Relaxed structures: Ga5AlN3P3

In Ga5AlN3P3, one N atom in 9 (next to 3 Al and 1 Ga) was replaced by C or O. All runs used one cell of 36 atoms, in which the atoms and the lattice relaxed.

Ga5AlN3P3 (P3m1), relaxed in PBE (VASP):
{"group": "P3m1", "cell": {"a": 3.54, "c": 17.512}, "sites": [["Al", "1c", "2/3", "1/3", 0.9975], ["Ga", "1b", "1/3", "2/3", 0.1371], ["Ga", "1b", "1/3", "2/3", 0.5197], ["Ga", "1b", "1/3", "2/3", 0.8565], ["Ga", "1c", "2/3", "1/3", 0.329], ["Ga", "1c", "2/3", "1/3", 0.6647], ["N", "1b", "1/3", "2/3", 0.6327], ["N", "1b", "1/3", "2/3", 0.9702], ["N", "1c", "2/3", "1/3", 0.1055], ["P", "1b", "1/3", "2/3", 0.2734], ["P", "1c", "2/3", "1/3", 0.4632], ["P", "1c", "2/3", "1/3", 0.8006]]}

C substituting for N (next to 3 Al and 1 Ga) in Ga5AlN3P3 (P3m1), 1 in 9, relaxed in PBE (VASP):
{"group": "P31m", "cell": {"a": 6.1, "c": 17.659}, "sites": [["Al", "3c", 0, 0.3367, 0.9981], ["C", "1a", 0, 0, 0.9746], ["Ga", "1a", 0, 0, 0.1266], ["Ga", "1a", 0, 0, 0.5213], ["Ga", "1a", 0, 0, 0.8629], ["Ga", "2b", "1/3", "2/3", 0.1373], ["Ga", "2b", "1/3", "2/3", 0.52], ["Ga", "2b", "1/3", "2/3", 0.8587], ["Ga", "3c", 0, 0.3283, 0.3294], ["Ga", "3c", 0, 0.3343, 0.6647], ["N", "1a", 0, 0, 0.6325], ["N", "2b", "1/3", "2/3", 0.6315], ["N", "2b", "1/3", "2/3", 0.9698], ["N", "3c", 0, 0.3427, 0.1067], ["P", "1a", 0, 0, 0.2683], ["P", "2b", "1/3", "2/3", 0.2741], ["P", "3c", 0, 0.3304, 0.799], ["P", "3c", 0, 0.3319, 0.4624]]}

O substituting for N (next to 3 Al and 1 Ga) in Ga5AlN3P3 (P3m1), 1 in 9, relaxed in PBE (VASP):
36
Lattice="-5.4454 3.1439 0.0305 -5.3867 -3.0422 0.0152 -0.075 0.0433 17.4222" pbc="T T T"
Al -5.961 -0.662 0.039
N -5.51 -0.923 1.82
N -1.856 -0.98 1.853
N -3.692 2.127 1.868
Ga -3.629 -2.009 2.377
Ga -5.464 1.135 2.473
Ga -1.882 1.05 2.458
P -3.681 -1.979 4.77
P -5.511 1.13 4.841
P -1.901 1.094 4.825
Ga -1.875 -0.986 5.743
Ga -5.462 -0.951 5.755
Ga -9.083 -0.895 5.774
P -5.444 -0.961 8.108
P -1.84 -0.994 8.105
P -3.672 2.12 8.12
Ga -7.25 -1.961 9.076
Ga -3.65 -1.997 9.066
Ga -5.481 1.103 9.076
N -7.246 -1.965 11.068
N -3.642 -2.001 11.054
N -5.475 1.101 11.068
Ga -1.847 -0.985 11.524
Ga -3.683 2.122 11.54
Ga -5.446 -0.96 11.605
P -3.65 2.082 13.949
P -7.241 2.15 13.964
P -5.393 -0.991 14.119
Ga -8.978 1.079 14.932
Ga -5.462 1.13 14.933
Ga -1.878 1.051 14.918
O -8.508 0.808 16.883
N -2.008 1.051 16.919
N -5.527 1.243 16.934
Al -3.691 2.042 17.421
Al -7.227 2.205 17.436
